Relaxed structures: In2Au4SbBi

One point defect at a time was put into In2Au4SbBi: In vacancy; Au-on-Sb antisite. The perfect cell has 32 atoms. Its lattice was held, and the atoms relaxed.

In2Au4SbBi (I4/mmm), relaxed in r2SCAN (VASP):
{"group": "I4/mmm", "cell": {"a": 5.743, "c": 11.521}, "sites": [["Au", "4c", 0, 0.5, 0], ["Au", "4e", 0, 0, 0.2556], ["Bi", "2a", 0, 0, 0], ["In", "4d", 0, 0.5, 0.25], ["Sb", "2b", 0, 0, 0.5]]}

In2Au4SbBi (started in I4/mmm), relaxed in PBEsol (VASP) (doubtful: it relaxed to a cell whose proportions differ from the given one's by over 8%):
{"group": "Fmmm", "cell": {"a": 8.046, "b": 8.049, "c": 11.41}, "sites": [["Au", "8e", 0.25, 0.25, 0], ["Au", "8i", 0, 0, 0.2555], ["Bi", "4a", 0, 0, 0], ["In", "8f", 0.25, 0.25, 0.25], ["Sb", "4b", 0, 0, 0.5]]}

A neutral In vacancy in In2Au4SbBi (I4/mmm), 32-atom cell, relaxed in r2SCAN (VASP):
{"group": "I222", "cell": {"a": 8.122, "b": 11.521, "c": 16.245}, "sites": [["Au", "4g", 0, 0.1236, 0], ["Au", "4h", 0, 0.2481, 0.5], ["Au", "8k", 0.0342, 0.252, 0.7513], ["Au", "8k", 0.2298, 0.012, 0.882], ["Au", "8k", 0.2373, 0.496, 0.8744], ["Bi", "8k", 0.2139, 0.2458, 0.1132], ["In", "2b", 0, 0.5, 0.5], ["In", "2c", 0, 0, 0.5], ["In", "2d", 0, 0.5, 0], ["In", "4i", 0, 0, 0.2555], ["In", "4j", 0, 0.5, 0.2655], ["Sb", "8k", 0.2091, 0.248, 0.3645]]}

A neutral In vacancy in In2Au4SbBi (I4/mmm), 32-atom cell, relaxed in PBEsol (VASP) (doubtful: it relaxed to a cell whose proportions differ from the given one's by over 8%):
{"group": "I222", "cell": {"a": 8.049, "b": 11.41, "c": 16.092}, "sites": [["Au", "4g", 0, 0.1322, 0], ["Au", "4h", 0, 0.2474, 0.5], ["Au", "8k", 0.0204, 0.2532, 0.7459], ["Au", "8k", 0.2168, 0.0053, 0.8879], ["Au", "8k", 0.2315, 0.4912, 0.8719], ["Bi", "8k", 0.2197, 0.2526, 0.117], ["In", "2b", 0, 0.5, 0.5], ["In", "2c", 0, 0, 0.5], ["In", "2d", 0, 0.5, 0], ["In", "4i", 0, 0, 0.2566], ["In", "4j", 0, 0.5, 0.2738], ["Sb", "8k", 0.2333, 0.2529, 0.3709]]}

A neutral Au-on-Sb antisite in In2Au4SbBi (I4/mmm), 32-atom cell, relaxed in r2SCAN (VASP):
{"group": "Immm", "cell": {"a": 8.122, "b": 11.521, "c": 16.245}, "sites": [["Au", "2a", 0, 0, 0], ["Au", "4g", 0, 0.2405, 0], ["Au", "4h", 0, 0.2434, 0.5], ["Au", "8l", 0, 0.2562, 0.2518], ["Au", "8m", 0.2463, 0, 0.1221], ["Au", "8m", 0.2498, 0.5, 0.1258], ["Bi", "2b", 0, 0.5, 0.5], ["Bi", "2d", 0, 0.5, 0], ["Bi", "4i", 0, 0, 0.2474], ["In", "16o", 0.2472, 0.2486, 0.1244], ["Sb", "2c", 0, 0, 0.5], ["Sb", "4j", 0, 0.5, 0.2494]]}

A neutral Au-on-Sb antisite in In2Au4SbBi (I4/mmm), 32-atom cell, relaxed in PBEsol (VASP) (doubtful: it relaxed to a cell whose proportions differ from the given one's by over 8%):
{"group": "Immm", "cell": {"a": 8.049, "b": 11.41, "c": 16.092}, "sites": [["Au", "2a", 0, 0, 0], ["Au", "4g", 0, 0.2399, 0], ["Au", "4h", 0, 0.2434, 0.5], ["Au", "8l", 0, 0.2562, 0.2519], ["Au", "8m", 0.2442, 0, 0.1211], ["Au", "8m", 0.2488, 0.5, 0.1264], ["Bi", "2b", 0, 0.5, 0.5], ["Bi", "2d", 0, 0.5, 0], ["Bi", "4i", 0, 0, 0.2481], ["In", "16o", 0.2469, 0.2492, 0.1244], ["Sb", "2c", 0, 0, 0.5], ["Sb", "4j", 0, 0.5, 0.2541]]}
